Relaxed structures: HfTi2TaN4

The amount of Nb in HfTi2TaN4 was varied, by putting it in place of one Ta atom (site 2 of 2) in cells of 48 and 32 atoms. In each cell the atoms and the lattice relaxed.

Nb substituting for Ta (site 2 of 2) in HfTi2TaN4 (P3m1), 16.7% Nb, relaxed in r2SCAN:
{"group": "P31m", "cell": {"a": 5.188, "c": 21.244}, "sites": [["Hf", "3c", 0, 0.6666, 0.6905], ["Hf", "3c", 0, 0.6668, 0.4414], ["N", "3c", 0, 0.3333, 0.5054], ["N", "3c", 0, 0.3334, 0.6252], ["N", "3c", 0, 0.3335, 0.7554], ["N", "3c", 0, 0.3335, 0.2468], ["N", "3c", 0, 0.3336, 0.373], ["N", "3c", 0, 0.3336, 0.8752], ["N", "3c", 0, 0.3371, 0.1227], ["N", "3c", 0, 0.3373, 0.9967], ["Nb", "1a", 0, 0, 0.0595], ["Ta", "1a", 0, 0, 0.3098], ["Ta", "2b", "1/3", "2/3", 0.0595], ["Ta", "2b", "1/3", "2/3", 0.3096], ["Ti", "1a", 0, 0, 0.5655], ["Ti", "1a", 0, 0, 0.8151], ["Ti", "2b", "1/3", "2/3", 0.5654], ["Ti", "2b", "1/3", "2/3", 0.8156], ["Ti", "3c", 0, 0.6682, 0.9334], ["Ti", "3c", 0, 0.6697, 0.1843]]}

Nb substituting for Ta (site 2 of 2) in HfTi2TaN4 (P3m1), 16.7% Nb, relaxed in PBEsol:
{"group": "P31m", "cell": {"a": 5.163, "c": 21.065}, "sites": [["Hf", "3c", 0, 0.6666, 0.6906], ["Hf", "3c", 0, 0.6667, 0.4413], ["N", "3c", 0, 0.3333, 0.5055], ["N", "3c", 0, 0.3333, 0.6251], ["N", "3c", 0, 0.3333, 0.7559], ["N", "3c", 0, 0.3335, 0.2464], ["N", "3c", 0, 0.3335, 0.3727], ["N", "3c", 0, 0.3336, 0.8754], ["N", "3c", 0, 0.3361, 0.1227], ["N", "3c", 0, 0.3363, 0.9966], ["Nb", "1a", 0, 0, 0.0595], ["Ta", "1a", 0, 0, 0.3095], ["Ta", "2b", "1/3", "2/3", 0.0595], ["Ta", "2b", "1/3", "2/3", 0.3094], ["Ti", "1a", 0, 0, 0.5656], ["Ti", "1a", 0, 0, 0.8155], ["Ti", "2b", "1/3", "2/3", 0.5655], ["Ti", "2b", "1/3", "2/3", 0.8157], ["Ti", "3c", 0, 0.6676, 0.9336], ["Ti", "3c", 0, 0.6683, 0.1841]]}

Nb substituting for Ta (site 2 of 2) in HfTi2TaN4 (P3m1), 25% Nb, relaxed in r2SCAN:
32
Lattice="2.9956 0 0 -1.4978 2.5943 0 0 0 42.4855" pbc="T T T"
N 0 0 0.066
Ti 0 1.73 1.417
N 0 0 2.65
Ti 1.498 0.865 3.923
N 0 0 5.196
Hf 0 1.73 6.575
N 0 0 7.962
Ti 1.498 0.865 9.231
N 0 0 10.507
Hf 0 1.73 11.864
N 0 0 13.318
Ta 1.498 0.865 14.663
N 0 0 15.996
Ti 0 1.73 17.329
N 0 0 18.626
Nb 1.498 0.865 19.98
N 0 0 21.325
Ti 0 1.73 22.657
N 0 0 23.898
Ti 1.498 0.865 25.161
N 0 0 26.44
Hf 0 1.73 27.818
N 0 0 29.205
Ti 1.498 0.865 30.474
N 0 0 31.749
Hf 0 1.73 33.108
N 0 0 34.562
Ta 1.498 0.865 35.906
N 0 0 37.243
Ti 0 1.73 38.57
N 0 0 39.884
Ta 1.498 0.865 41.222

Nb substituting for Ta (site 2 of 2) in HfTi2TaN4 (P3m1), 25% Nb, relaxed in PBEsol:
32
Lattice="2.981 0 0 -1.4905 2.5817 0 0 0 42.1258" pbc="T T T"
N 0 0 0.068
Ti 0 1.721 1.402
N 0 0 2.624
Ti 1.491 0.861 3.885
N 0 0 5.143
Hf 0 1.721 6.517
N 0 0 7.898
Ti 1.491 0.861 9.153
N 0 0 10.417
Hf 0 1.721 11.769
N 0 0 13.215
Ta 1.491 0.861 14.547
N 0 0 15.872
Ti 0 1.721 17.189
N 0 0 18.472
Nb 1.491 0.861 19.811
N 0 0 21.141
Ti 0 1.721 22.459
N 0 0 23.689
Ti 1.491 0.861 24.941
N 0 0 26.204
Hf 0 1.721 27.577
N 0 0 28.958
Ti 1.491 0.861 30.211
N 0 0 31.475
Hf 0 1.721 32.829
N 0 0 34.275
Ta 1.491 0.861 35.607
N 0 0 36.935
Ti 0 1.721 38.246
N 0 0 39.545
Ta 1.491 0.861 40.874

Nb substituting for Ta (site 2 of 2) in HfTi2TaN4 (P3m1), 25% Nb, relaxed in HSE06:
32
Lattice="2.9849 0 0 -1.4924 2.585 0 0 0 42.252" pbc="T T T"
N 0 0 0.077
Ti 0 1.723 1.41
N 0 0 2.637
Ti 1.492 0.862 3.896
N 0 0 5.158
Hf 0 1.723 6.536
N 0 0 7.924
Ti 1.492 0.862 9.183
N 0 0 10.44
Hf 0 1.723 11.8
N 0 0 13.245
Ta 1.492 0.862 14.588
N 0 0 15.92
Ti 0 1.723 17.24
N 0 0 18.532
Nb 1.492 0.862 19.872
N 0 0 21.211
Ti 0 1.723 22.53
N 0 0 23.765
Ti 1.492 0.862 25.014
N 0 0 26.281
Hf 0 1.723 27.66
N 0 0 29.047
Ti 1.492 0.862 30.305
N 0 0 31.562
Hf 0 1.723 32.923
N 0 0 34.368
Ta 1.492 0.862 35.711
N 0 0 37.045
Ti 0 1.723 38.36
N 0 0 39.665
Ta 1.492 0.862 40.998
